Relaxed structures: LiPd2Sb

One point defect at a time was put into LiPd2Sb: Li vacancy; Li-on-Pd antisite; Li-on-Sb antisite. The perfect cell has 32 atoms. Its lattice was held, and the atoms relaxed.

A neutral Li vacancy in LiPd2Sb (Fm-3m), 32-atom cell, relaxed in PBE (VASP):
{"group": "Fm-3m", "cell": {"a": 12.737}, "sites": [["Li", "4b", 0, 0, 0.5], ["Li", "24d", 0, 0.25, 0.25], ["Pd", "32f", 0.1247, 0.1247, 0.1247], ["Pd", "32f", 0.1251, 0.1251, 0.3749], ["Sb", "8c", 0.25, 0.25, 0.25], ["Sb", "24e", 0, 0, 0.2495]]}

A neutral Li-on-Pd antisite in LiPd2Sb (Fm-3m), 32-atom cell, relaxed in PBE (VASP):
{"group": "F-43m", "cell": {"a": 12.737}, "sites": [["Li", "4d", 0.25, 0.25, 0.75], ["Li", "16e", 0.1237, 0.1237, 0.6237], ["Li", "16e", 0.1247, 0.1247, 0.1247], ["Pd", "4a", 0, 0, 0], ["Pd", "4b", 0, 0, 0.5], ["Pd", "4c", 0.25, 0.25, 0.25], ["Pd", "24f", 0, 0, 0.2517], ["Pd", "24g", 0.0026, 0.25, 0.75], ["Sb", "16e", 0.1236, 0.1236, 0.8764], ["Sb", "16e", 0.1256, 0.1256, 0.3744]]}

A neutral Li-on-Sb antisite in LiPd2Sb (Fm-3m), 32-atom cell, relaxed in PBE (VASP):
{"group": "Fm-3m", "cell": {"a": 12.737}, "sites": [["Li", "4b", 0, 0, 0.5], ["Li", "8c", 0.25, 0.25, 0.25], ["Li", "24e", 0, 0, 0.2509], ["Pd", "32f", 0.1236, 0.1236, 0.3764], ["Pd", "32f", 0.1255, 0.1255, 0.1255], ["Sb", "4a", 0, 0, 0], ["Sb", "24d", 0, 0.25, 0.25]]}
